Relaxed structures: Fe2Pd8Al

Films of Fe2Pd8Al with (100) faces were cut to different thicknesses. Each has the bulk's composition, and bare surfaces. Indices refer to the conventional cell of the ordered crystal (C2/m). The in-plane lattice was held at the bulk's, and all atoms relaxed.

Fe2Pd8Al (C2/m), spin-polarized, relaxed in r2SCAN:
{"group": "C2/m", "cell": {"a": 13.696, "b": 3.977, "c": 6.049, "beta": 105.59}, "sites": [["Al", "2a", 0, 0, 0], ["Fe", "4i", 0.2216, 0.5, 0.6502], ["Pd", "4i", 0.0421, 0.5, 0.7384], ["Pd", "4i", 0.0987, 0, 0.4597], ["Pd", "4i", 0.1484, 0.5, 0.206], ["Pd", "4i", 0.1777, 0, 0.9225]]}

The (100) surface of Fe2Pd8Al (C2/m), 6.6 Å film, spin-polarized, relaxed in r2SCAN:
11
Lattice="3.9774 0 0 0 6.0487 0 0 0 18.9039" pbc="T T F"
Fe 0 5.007 6.875
Pd 1.989 0.661 7.115
Pd 0 2.477 7.34
Pd 1.989 4.21 8.152
Pd 0 0.19 9.015
Al 1.989 1.799 9.452
Pd 0 3.408 9.889
Pd 1.989 5.437 10.752
Pd 0 1.121 11.564
Pd 1.989 2.938 11.789
Fe 0 4.64 12.028

The (100) surface of Fe2Pd8Al (C2/m), 6.6 Å film, spin-polarized, relaxed in PBEsol:
11
Lattice="3.902 0 0 0 6.0043 0 0 0 18.9039" pbc="T T F"
Fe 0 4.944 6.826
Pd 1.951 0.64 7.106
Pd 0 2.447 7.393
Pd 1.951 4.198 8.158
Pd 0 0.148 8.989
Al 1.951 1.786 9.452
Pd 0 3.424 9.915
Pd 1.951 5.378 10.746
Pd 0 1.124 11.511
Pd 1.951 2.932 11.798
Fe 0 4.632 12.078

The (100) surface of Fe2Pd8Al (C2/m), 13.2 Å film, spin-polarized, relaxed in r2SCAN:
22
Lattice="3.9774 0 0 0 6.0487 0 0 0 25.4973" pbc="T T F"
Fe 0 4.942 6.836
Pd 1.989 0.597 7.038
Pd 0 2.432 7.437
Pd 1.989 4.204 8.203
Pd 0 0.118 8.967
Al 1.989 1.814 9.312
Pd 0 3.491 9.985
Pd 1.989 5.414 10.791
Pd 0 1.075 11.467
Pd 1.989 2.875 11.755
Fe 0 4.688 12.338
Fe 1.989 0.709 13.159
Pd 0 2.522 13.742
Pd 1.989 4.322 14.031
Pd 0 6.032 14.706
Pd 1.989 1.907 15.513
Al 0 3.583 16.185
Pd 1.989 5.279 16.53
Pd 0 1.193 17.295
Pd 1.989 2.965 18.06
Pd 0 4.8 18.459
Fe 1.989 0.455 18.662

The (100) surface of Fe2Pd8Al (C2/m), 13.2 Å film, spin-polarized, relaxed in PBEsol:
22
Lattice="3.902 0 0 0 6.0043 0 0 0 25.4973" pbc="T T F"
Fe 0 4.891 6.799
Pd 1.951 0.599 7.048
Pd 0 2.429 7.464
Pd 1.951 4.201 8.197
Pd 0 0.107 8.941
Al 1.951 1.809 9.352
Pd 0 3.504 10.001
Pd 1.951 5.384 10.768
Pd 0 1.1 11.41
Pd 1.951 2.901 11.795
Fe 0 4.693 12.374
Fe 1.951 0.664 13.123
Pd 0 2.457 13.702
Pd 1.951 4.258 14.087
Pd 0 5.978 14.729
Pd 1.951 1.854 15.496
Al 0 3.549 16.145
Pd 1.951 5.251 16.556
Pd 0 1.157 17.3
Pd 1.951 2.929 18.033
Pd 0 4.759 18.449
Fe 1.951 0.467 18.698

The (100) surface of Fe2Pd8Al (C2/m), 19.8 Å film, spin-polarized, relaxed in r2SCAN:
33
Lattice="3.9774 0 0 0 6.0487 0 0 0 32.0907" pbc="T T F"
Fe 0 4.927 6.828
Pd 1.989 0.581 7.038
Pd 0 2.417 7.44
Pd 1.989 4.188 8.199
Pd 0 0.098 8.959
Al 1.989 1.8 9.317
Pd 0 3.48 9.987
Pd 1.989 5.395 10.786
Pd 0 1.056 11.448
Pd 1.989 2.867 11.763
Fe 0 4.679 12.353
Fe 1.989 0.676 13.143
Pd 0 2.488 13.708
Pd 1.989 4.301 14.067
Pd 0 6.021 14.741
Pd 1.989 1.874 15.501
Al 0 3.598 16.045
Pd 1.989 5.322 16.59
Pd 0 1.175 17.349
Pd 1.989 2.896 18.023
Pd 0 4.708 18.382
Fe 1.989 0.471 18.948
Fe 0 2.518 19.737
Pd 1.989 4.329 20.327
Pd 0 0.091 20.643
Pd 1.989 1.801 21.304
Pd 0 3.716 22.103
Al 1.989 5.396 22.773
Pd 0 1.05 23.132
Pd 1.989 3.009 23.892
Pd 0 4.78 24.651
Pd 1.989 0.567 25.053
Fe 0 2.27 25.263

The (100) surface of Fe2Pd8Al (C2/m), 19.8 Å film, spin-polarized, relaxed in PBEsol:
33
Lattice="3.902 0 0 0 6.0043 0 0 0 32.0907" pbc="T T F"
Fe 0 4.91 6.794
Pd 1.951 0.618 7.049
Pd 0 2.447 7.465
Pd 1.951 4.218 8.194
Pd 0 0.122 8.935
Al 1.951 1.828 9.357
Pd 0 3.523 10.003
Pd 1.951 5.396 10.765
Pd 0 1.113 11.397
Pd 1.951 2.92 11.8
Fe 0 4.709 12.388
Fe 1.951 0.66 13.104
Pd 0 2.453 13.682
Pd 1.951 4.26 14.119
Pd 0 5.987 14.753
Pd 1.951 1.836 15.479
Al 0 3.572 16.045
Pd 1.951 5.308 16.612
Pd 0 1.157 17.338
Pd 1.951 2.883 17.972
Pd 0 4.691 18.409
Fe 1.951 0.48 18.986
Fe 0 2.434 19.703
Pd 1.951 4.224 20.291
Pd 0 0.026 20.694
Pd 1.951 1.747 21.325
Pd 0 3.62 22.087
Al 1.951 5.315 22.734
Pd 0 1.017 23.155
Pd 1.951 2.925 23.897
Pd 0 4.697 24.626
Pd 1.951 0.522 25.042
Fe 0 2.233 25.297
